Crystal record: Mo2Mn3Si (R-3m)

Mo2Mn3Si was built from Nb2Mn3Ge (R-3m) by replacing Ge by Si, then replacing Nb by Mo.

Method
r2SCAN: meta-GGA DFT (our DFT code), gave the structure
PBEsol: plane-wave DFT (our DFT code), relaxed for itself
PBEsol+SOC: plane-wave DFT (VASP), at the r2SCAN geometry

Computing times, on virtual CPUs of a shared AMD EPYC server
Method | k-points | One run
r2SCAN (our DFT code) | 9×9×9 | 86 s on 1 CPU
PBEsol (our DFT code) | 9×9×9 | 51 s on 1 CPU
PBEsol+SOC (VASP) | 9×9×9 | not given
r2SCAN+rVV10 (our DFT code) | 9×9×9 | 59 s on 1 CPU
PBEsol+DMFT (w2dynamics) | 12×12×12 | not given
One run is the wall time to compute the 6-atom cell from scratch, at fixed geometry with those k-points, plus any analysis of its bands, orbitals and charges, which differs between methods. DMFT's k-points and times are for primitive cells, which can have fewer atoms, and one run covers its bands and all the iterations of its loop.

r2SCAN tends to overstate a metal's moments. The formation energy's elemental references include antiferromagnetic fcc Mn. Bulk Mo2Mn3Si was computed with parallel spins. At its relaxed geometry under PBEsol, one antiparallel start ends within 15 meV per magnetic atom, so the true order is left open. That test may not hold for r2SCAN, which finds much larger moments.

Structure
{"space_group": "R-3m (No. 166, hexagonal axes)", "abc_angstrom": [4.745, 4.745, 11.733], "angles": [90, 90, 120], "sites": [["Mn", "9d", 0, 0.5, 0.5], ["Si", "3a", 0, 0, 0], ["Mo", "6c", 0, 0, 0.3756]]}

Stability
At 0 K, r2SCAN finds no imaginary vibration at the zone centre, though the machine-learned potential SevenNet-l3i5 finds it unstable, with imaginary vibration in a supercell of 48 atoms (down to 68i cm⁻¹).

Properties
Method | Formation energy (eV/atom) | Spin moment per atom (μB) | Volume per atom (Å³) | Bulk modulus (GPa)
r2SCAN | −0.148 | 0.85 | 12.71 | n/a
PBEsol | −0.288 | 0.60 | 12.28 | 263
PBEsol+SOC | n/a | 0.67 | n/a | n/a

It has no band gap in r2SCAN, and the states at the Fermi level are mainly Mn d and Mo d. The machine-learned potential SevenNet-l3i5 disagrees on the bulk modulus, giving 195 GPa. The hybrid HSE06 in our DFT code has no result, as its electronic state failed the program's own checks. Dynamical mean-field theory (PBEsol+DMFT in w2dynamics; U = 6 eV and J = 0.76 eV on Mn d; U = 3.2 eV and J = 0.53 eV on Mo d) describes the paramagnet at 600 K. Such results depend on U and J. The paramagnet is a metal whose quasiparticles are damped, so its mass enhancement is rough. It has a mass enhancement of 2.4 and unscreened d moments of up to 1.2 μB.